Relaxed structures: Bi2O2Se

A uniaxial stress strained Bi2O2Se along [100]. Positive strain is tensile. The atoms and the rest of the lattice relaxed, so that the only stress is the imposed one.

Bi2O2Se (I4/mmm), relaxed in AM05 (VASP):
{"group": "I4/mmm", "cell": {"a": 3.876, "c": 12.172}, "sites": [["Bi", "4e", 0, 0, 0.354], ["O", "4d", 0, 0.5, 0.25], ["Se", "2a", 0, 0, 0]]}

Bi2O2Se (I4/mmm), relaxed in GAM (VASP):
{"group": "I4/mmm", "cell": {"a": 3.984, "c": 12.706}, "sites": [["Bi", "4e", 0, 0, 0.35], ["O", "4d", 0, 0.5, 0.25], ["Se", "2a", 0, 0, 0]]}

Bi2O2Se (I4/mmm), relaxed in r2SCAN+D3(BJ) (our DFT code):
{"group": "I4/mmm", "cell": {"a": 3.876, "c": 12.189}, "sites": [["Bi", "4e", 0, 0, 0.3532], ["O", "4d", 0, 0.5, 0.25], ["Se", "2a", 0, 0, 0]]}

Bi2O2Se (I4/mmm), -1% uniaxial strain along [100], relaxed in r2SCAN (our DFT code):
{"group": "Immm", "cell": {"a": 3.854, "b": 3.908, "c": 12.311}, "sites": [["Bi", "4i", 0, 0, 0.3526], ["O", "4j", 0, 0.5, 0.2508], ["Se", "2a", 0, 0, 0]]}

Bi2O2Se (I4/mmm), -1% uniaxial strain along [100], relaxed in PBEsol (our DFT code):
{"group": "Immm", "cell": {"a": 3.835, "b": 3.89, "c": 12.176}, "sites": [["Bi", "4i", 0, 0, 0.3543], ["O", "4j", 0, 0.5, 0.2509], ["Se", "2a", 0, 0, 0]]}

Bi2O2Se (I4/mmm), -1% uniaxial strain along [100], relaxed in AM05 (VASP):
{"group": "Immm", "cell": {"a": 3.837, "b": 3.892, "c": 12.197}, "sites": [["Bi", "4i", 0, 0, 0.3542], ["O", "4j", 0, 0.5, 0.2509], ["Se", "2a", 0, 0, 0]]}

Bi2O2Se (I4/mmm), -1% uniaxial strain along [100], relaxed in GAM (VASP):
{"group": "Immm", "cell": {"a": 3.945, "b": 3.999, "c": 12.731}, "sites": [["Bi", "4i", 0, 0, 0.3502], ["O", "4j", 0, 0.5, 0.2507], ["Se", "2a", 0, 0, 0]]}

Bi2O2Se (I4/mmm), -1% uniaxial strain along [100], relaxed in r2SCAN+D3(BJ) (our DFT code):
{"group": "Immm", "cell": {"a": 3.837, "b": 3.892, "c": 12.214}, "sites": [["Bi", "4i", 0, 0, 0.3534], ["O", "4j", 0, 0.5, 0.2508], ["Se", "2a", 0, 0, 0]]}

Bi2O2Se (I4/mmm), -0.5% uniaxial strain along [100], relaxed in r2SCAN (our DFT code):
{"group": "Immm", "cell": {"a": 3.874, "b": 3.9, "c": 12.298}, "sites": [["Bi", "4i", 0, 0, 0.3525], ["O", "4j", 0, 0.5, 0.2504], ["Se", "2a", 0, 0, 0]]}

Bi2O2Se (I4/mmm), -0.5% uniaxial strain along [100], relaxed in PBEsol (our DFT code):
{"group": "Immm", "cell": {"a": 3.854, "b": 3.881, "c": 12.162}, "sites": [["Bi", "4i", 0, 0, 0.3543], ["O", "4j", 0, 0.5, 0.2504], ["Se", "2a", 0, 0, 0]]}

Bi2O2Se (I4/mmm), -0.5% uniaxial strain along [100], relaxed in AM05 (VASP):
{"group": "Immm", "cell": {"a": 3.857, "b": 3.884, "c": 12.184}, "sites": [["Bi", "4i", 0, 0, 0.3541], ["O", "4j", 0, 0.5, 0.2504], ["Se", "2a", 0, 0, 0]]}

Bi2O2Se (I4/mmm), -0.5% uniaxial strain along [100], relaxed in GAM (VASP):
{"group": "Immm", "cell": {"a": 3.965, "b": 3.992, "c": 12.719}, "sites": [["Bi", "4i", 0, 0, 0.3501], ["O", "4j", 0, 0.5, 0.2503], ["Se", "2a", 0, 0, 0]]}

Bi2O2Se (I4/mmm), -0.5% uniaxial strain along [100], relaxed in r2SCAN+D3(BJ) (our DFT code):
{"group": "Immm", "cell": {"a": 3.856, "b": 3.884, "c": 12.201}, "sites": [["Bi", "4i", 0, 0, 0.3533], ["O", "4j", 0, 0.5, 0.2504], ["Se", "2a", 0, 0, 0]]}

Bi2O2Se (I4/mmm), +0.5% uniaxial strain along [100], relaxed in r2SCAN (our DFT code):
{"group": "Immm", "cell": {"a": 3.885, "b": 3.913, "c": 12.272}, "sites": [["Bi", "4i", 0, 0, 0.3523], ["O", "4j", 0, 0.5, 0.2504], ["Se", "2a", 0, 0, 0]]}

Bi2O2Se (I4/mmm), +0.5% uniaxial strain along [100], relaxed in PBEsol (our DFT code):
{"group": "Immm", "cell": {"a": 3.865, "b": 3.893, "c": 12.135}, "sites": [["Bi", "4i", 0, 0, 0.3541], ["O", "4j", 0, 0.5, 0.2504], ["Se", "2a", 0, 0, 0]]}

Bi2O2Se (I4/mmm), +0.5% uniaxial strain along [100], relaxed in AM05 (VASP):
{"group": "Immm", "cell": {"a": 3.868, "b": 3.895, "c": 12.158}, "sites": [["Bi", "4i", 0, 0, 0.354], ["O", "4j", 0, 0.5, 0.2504], ["Se", "2a", 0, 0, 0]]}

Bi2O2Se (I4/mmm), +0.5% uniaxial strain along [100], relaxed in GAM (VASP):
{"group": "Immm", "cell": {"a": 3.977, "b": 4.004, "c": 12.694}, "sites": [["Bi", "4i", 0, 0, 0.3499], ["O", "4j", 0, 0.5, 0.2503], ["Se", "2a", 0, 0, 0]]}

Bi2O2Se (I4/mmm), +0.5% uniaxial strain along [100], relaxed in r2SCAN+D3(BJ) (our DFT code):
{"group": "Immm", "cell": {"a": 3.868, "b": 3.895, "c": 12.175}, "sites": [["Bi", "4i", 0, 0, 0.3532], ["O", "4j", 0, 0.5, 0.2504], ["Se", "2a", 0, 0, 0]]}

Bi2O2Se (I4/mmm), +1% uniaxial strain along [100], relaxed in r2SCAN (our DFT code):
{"group": "Immm", "cell": {"a": 3.877, "b": 3.932, "c": 12.259}, "sites": [["Bi", "4i", 0, 0, 0.3523], ["O", "4j", 0, 0.5, 0.2508], ["Se", "2a", 0, 0, 0]]}

Bi2O2Se (I4/mmm), +1% uniaxial strain along [100], relaxed in PBEsol (our DFT code):
{"group": "Immm", "cell": {"a": 3.858, "b": 3.912, "c": 12.122}, "sites": [["Bi", "4i", 0, 0, 0.354], ["O", "4j", 0, 0.5, 0.2509], ["Se", "2a", 0, 0, 0]]}

Bi2O2Se (I4/mmm), +1% uniaxial strain along [100], relaxed in AM05 (VASP):
{"group": "Immm", "cell": {"a": 3.86, "b": 3.915, "c": 12.144}, "sites": [["Bi", "4i", 0, 0, 0.3539], ["O", "4j", 0, 0.5, 0.2509], ["Se", "2a", 0, 0, 0]]}

Bi2O2Se (I4/mmm), +1% uniaxial strain along [100], relaxed in GAM (VASP):
{"group": "Immm", "cell": {"a": 3.97, "b": 4.024, "c": 12.682}, "sites": [["Bi", "4i", 0, 0, 0.3498], ["O", "4j", 0, 0.5, 0.2506], ["Se", "2a", 0, 0, 0]]}

Bi2O2Se (I4/mmm), +1% uniaxial strain along [100], relaxed in r2SCAN+D3(BJ) (our DFT code):
{"group": "Immm", "cell": {"a": 3.86, "b": 3.914, "c": 12.162}, "sites": [["Bi", "4i", 0, 0, 0.3531], ["O", "4j", 0, 0.5, 0.2508], ["Se", "2a", 0, 0, 0]]}

Bi2O2Se (I4/mmm), +1% uniaxial strain along [100], other dimensions held, relaxed in r2SCAN (our DFT code):
{"group": "Immm", "cell": {"a": 3.893, "b": 3.932, "c": 12.282}, "sites": [["Bi", "4i", 0, 0, 0.352], ["O", "4j", 0, 0.5, 0.2505], ["Se", "2a", 0, 0, 0]]}

Bi2O2Se (I4/mmm), +1% uniaxial strain along [100], other dimensions held, relaxed in PBEsol (our DFT code):
{"group": "Immm", "cell": {"a": 3.873, "b": 3.912, "c": 12.149}, "sites": [["Bi", "4i", 0, 0, 0.3537], ["O", "4j", 0, 0.5, 0.2506], ["Se", "2a", 0, 0, 0]]}

Bi2O2Se (I4/mmm), +1% uniaxial strain along [100], other dimensions held, relaxed in AM05 (VASP):
{"group": "Immm", "cell": {"a": 3.876, "b": 3.915, "c": 12.171}, "sites": [["Bi", "4i", 0, 0, 0.3536], ["O", "4j", 0, 0.5, 0.2506], ["Se", "2a", 0, 0, 0]]}

Bi2O2Se (I4/mmm), +1% uniaxial strain along [100], other dimensions held, relaxed in GAM (VASP):
{"group": "Immm", "cell": {"a": 3.985, "b": 4.024, "c": 12.706}, "sites": [["Bi", "4i", 0, 0, 0.3495], ["O", "4j", 0, 0.5, 0.2505], ["Se", "2a", 0, 0, 0]]}

Bi2O2Se (I4/mmm), +1% uniaxial strain along [100], other dimensions held, relaxed in r2SCAN+D3(BJ) (our DFT code):
{"group": "Immm", "cell": {"a": 3.876, "b": 3.914, "c": 12.189}, "sites": [["Bi", "4i", 0, 0, 0.3528], ["O", "4j", 0, 0.5, 0.2505], ["Se", "2a", 0, 0, 0]]}
